TaPdGeSi (Pmn21)

This crystal was built from TiPdGeSi (Pmn21; itself made from PdSi by substitution) by replacing Ti by Ta.

Method
Structure relaxed by PBEsol in a DFT program. Relaxed separately: the hybrid HSE06, the machine-learned potential PET-MAD-S 1.6 and r2SCAN.

Computing times, on virtual CPUs of a shared Intel Xeon server
Method | k-points | One run
PBEsol | 10×6×6 | 2.6 min on 1 CPU
r2SCAN | 10×6×6 | 2.1 min on 1 CPU
HSE06 | 8×5×5 | 2.2 min on 4 CPUs
HSE12 | 8×5×5 | 3.6 min on 4 CPUs
PET-MAD-S 1.6 | n/a | under 1 s on 1 CPU
One run is the wall time to compute the 8-atom cell from scratch, at fixed geometry with those k-points, plus any analysis of its bands, orbitals and charges, which differs between methods.

The cell's proportions changed by 30% as it relaxed. HSE06 tends to make a metal's bands too wide and its moments too large, so a GGA is often nearer to measurement. The density of states is a broadened average over interpolated bands, and can be 20% or more from the value at the Fermi level itself.

Structure
data_TaPdGeSi
_symmetry_space_group_name_H-M 'Pmn21'
_symmetry_Int_Tables_number 31
_cell_length_a 2.964
_cell_length_b 6.139
_cell_length_c 6.924
_cell_angle_alpha 90
_cell_angle_beta 90
_cell_angle_gamma 90
loop_
_atom_site_label
_atom_site_fract_x
_atom_site_fract_y
_atom_site_fract_z
Si1 0 0.4399 0.047
Ta1 0 0.758 0.8088
Ge1 0 0.9244 0.4568
Pd1 0 0.2704 0.6875

Properties
Property | PBEsol | HSE06 | PET-MAD-S 1.6 | r2SCAN
Formation energy (eV/atom) | −0.294 | −0.306 | −0.219 | −0.205
Volume per atom (Å³) | 15.75 | 15.95 | 16.15 | 16.04
Bulk modulus (GPa) | 163 | 160 | 138 | 155
Density of states at E_F (states/eV per atom) | 0.52 | 0.38 | n/a | 0.52
Shear modulus (GPa) | 49 | 47 | 58 | 49
Debye temperature from elasticity (K) | 293 | 287 | 319 | 294
Highest phonon at Γ (cm⁻¹) | 392 | 398 | 392 | 388

It has no band gap in PBEsol. It has none in HSE06 or HSE12 either.

Stability
At 0 K, PBEsol finds no imaginary vibration at the zone centre.